Relaxed structures: CaYAuSn

The amount of Zr in CaYAuSn was varied, by putting it in place of one Ca atom in cells of 32 and 16 atoms. In each cell the atoms and the lattice relaxed.

CaYAuSn (F-43m), relaxed in PBEsol:
{"group": "F-43m", "cell": {"a": 7.315}, "sites": [["Au", "4c", 0.25, 0.25, 0.25], ["Ca", "4a", 0, 0, 0], ["Sn", "4d", 0.25, 0.25, 0.75], ["Y", "4b", 0, 0, 0.5]]}

CaYAuSn (F-43m), relaxed in r2SCAN+SOC:
{"group": "F-43m", "cell": {"a": 7.391}, "sites": [["Au", "4c", 0.25, 0.25, 0.25], ["Ca", "4a", 0, 0, 0], ["Sn", "4d", 0.25, 0.25, 0.75], ["Y", "4b", 0, 0, 0.5]]}

CaYAuSn (F-43m), relaxed in HSE06:
{"group": "F-43m", "cell": {"a": 7.422}, "sites": [["Au", "4c", 0.25, 0.25, 0.25], ["Ca", "4a", 0, 0, 0], ["Sn", "4d", 0.25, 0.25, 0.75], ["Y", "4b", 0, 0, 0.5]]}

CaYAuSn (F-43m), relaxed in HSE03:
{"group": "F-43m", "cell": {"a": 7.426}, "sites": [["Au", "4c", 0.25, 0.25, 0.25], ["Ca", "4a", 0, 0, 0], ["Sn", "4d", 0.25, 0.25, 0.75], ["Y", "4b", 0, 0, 0.5]]}

Zr substituting for Ca in CaYAuSn (F-43m), 12.5% Zr, relaxed in r2SCAN:
{"group": "F-43m", "cell": {"a": 14.769}, "sites": [["Au", "16e", 0.1114, 0.1114, 0.1114], ["Au", "16e", 0.1288, 0.1288, 0.6288], ["Ca", "4b", 0, 0, 0.5], ["Ca", "24g", 0.0009, 0.25, 0.25], ["Sn", "16e", 0.1222, 0.1222, 0.8778], ["Sn", "16e", 0.1262, 0.1262, 0.3738], ["Y", "4c", 0.25, 0.25, 0.25], ["Y", "4d", 0.25, 0.25, 0.75], ["Y", "24f", 0, 0, 0.2529], ["Zr", "4a", 0, 0, 0]]}

Zr substituting for Ca in CaYAuSn (F-43m), 12.5% Zr, relaxed in PBEsol:
{"group": "F-43m", "cell": {"a": 14.59}, "sites": [["Au", "16e", 0.1133, 0.1133, 0.1133], ["Au", "16e", 0.1279, 0.1279, 0.6279], ["Ca", "4b", 0, 0, 0.5], ["Ca", "24g", 0.0008, 0.25, 0.25], ["Sn", "16e", 0.1219, 0.1219, 0.8781], ["Sn", "16e", 0.126, 0.126, 0.374], ["Y", "4c", 0.25, 0.25, 0.25], ["Y", "4d", 0.25, 0.25, 0.75], ["Y", "24f", 0, 0, 0.253], ["Zr", "4a", 0, 0, 0]]}

Zr substituting for Ca in CaYAuSn (F-43m), 12.5% Zr, relaxed in r2SCAN+SOC:
{"group": "F-43m", "cell": {"a": 14.751}, "sites": [["Au", "16e", 0.11, 0.11, 0.11], ["Au", "16e", 0.129, 0.129, 0.629], ["Ca", "4b", 0, 0, 0.5], ["Ca", "24g", 0.001, 0.25, 0.25], ["Sn", "16e", 0.1224, 0.1224, 0.8776], ["Sn", "16e", 0.1263, 0.1263, 0.3737], ["Y", "4c", 0.25, 0.25, 0.25], ["Y", "4d", 0.25, 0.25, 0.75], ["Y", "24f", 0, 0, 0.2533], ["Zr", "4a", 0, 0, 0]]}

Zr substituting for Ca in CaYAuSn (F-43m), 12.5% Zr, relaxed in HSE06:
{"group": "F-43m", "cell": {"a": 14.789}, "sites": [["Au", "16e", 0.1119, 0.1119, 0.1119], ["Au", "16e", 0.1286, 0.1286, 0.6286], ["Ca", "4b", 0, 0, 0.5], ["Ca", "24g", 0.0009, 0.25, 0.25], ["Sn", "16e", 0.1219, 0.1219, 0.8781], ["Sn", "16e", 0.1262, 0.1262, 0.3738], ["Y", "4c", 0.25, 0.25, 0.25], ["Y", "4d", 0.25, 0.25, 0.75], ["Y", "24f", 0, 0, 0.2528], ["Zr", "4a", 0, 0, 0]]}

Zr substituting for Ca in CaYAuSn (F-43m), 12.5% Zr, relaxed in HSE03:
{"group": "F-43m", "cell": {"a": 14.799}, "sites": [["Au", "16e", 0.1122, 0.1122, 0.1122], ["Au", "16e", 0.1284, 0.1284, 0.6284], ["Ca", "4b", 0, 0, 0.5], ["Ca", "24g", 0.0009, 0.25, 0.25], ["Sn", "16e", 0.1218, 0.1218, 0.8782], ["Sn", "16e", 0.1261, 0.1261, 0.3739], ["Y", "4c", 0.25, 0.25, 0.25], ["Y", "4d", 0.25, 0.25, 0.75], ["Y", "24f", 0, 0, 0.2527], ["Zr", "4a", 0, 0, 0]]}

Zr substituting for Ca in CaYAuSn (F-43m), 25% Zr, relaxed in r2SCAN:
{"group": "P-43m", "cell": {"a": 7.361}, "sites": [["Au", "4e", 0.2257, 0.2257, 0.2257], ["Ca", "3c", 0, 0.5, 0.5], ["Sn", "4e", 0.2476, 0.2476, 0.7524], ["Y", "1b", 0.5, 0.5, 0.5], ["Y", "3d", 0, 0, 0.5], ["Zr", "1a", 0, 0, 0]]}

Zr substituting for Ca in CaYAuSn (F-43m), 25% Zr, relaxed in PBEsol:
{"group": "P-43m", "cell": {"a": 7.27}, "sites": [["Au", "4e", 0.2318, 0.2318, 0.2318], ["Ca", "3c", 0, 0.5, 0.5], ["Sn", "4e", 0.2459, 0.2459, 0.7541], ["Y", "1b", 0.5, 0.5, 0.5], ["Y", "3d", 0, 0, 0.5], ["Zr", "1a", 0, 0, 0]]}

Zr substituting for Ca in CaYAuSn (F-43m), 25% Zr, relaxed in r2SCAN+SOC:
{"group": "P-43m", "cell": {"a": 7.357}, "sites": [["Au", "4e", 0.2229, 0.2229, 0.2229], ["Ca", "3c", 0, 0.5, 0.5], ["Sn", "4e", 0.2484, 0.2484, 0.7516], ["Y", "1b", 0.5, 0.5, 0.5], ["Y", "3d", 0, 0, 0.5], ["Zr", "1a", 0, 0, 0]]}

Zr substituting for Ca in CaYAuSn (F-43m), 25% Zr, relaxed in HSE06:
{"group": "P-43m", "cell": {"a": 7.365}, "sites": [["Au", "4e", 0.2272, 0.2272, 0.2272], ["Ca", "3c", 0, 0.5, 0.5], ["Sn", "4e", 0.2463, 0.2463, 0.7537], ["Y", "1b", 0.5, 0.5, 0.5], ["Y", "3d", 0, 0, 0.5], ["Zr", "1a", 0, 0, 0]]}

Zr substituting for Ca in CaYAuSn (F-43m), 25% Zr, relaxed in HSE03:
{"group": "P-43m", "cell": {"a": 7.369}, "sites": [["Au", "4e", 0.2283, 0.2283, 0.2283], ["Ca", "3c", 0, 0.5, 0.5], ["Sn", "4e", 0.2461, 0.2461, 0.7539], ["Y", "1b", 0.5, 0.5, 0.5], ["Y", "3d", 0, 0, 0.5], ["Zr", "1a", 0, 0, 0]]}
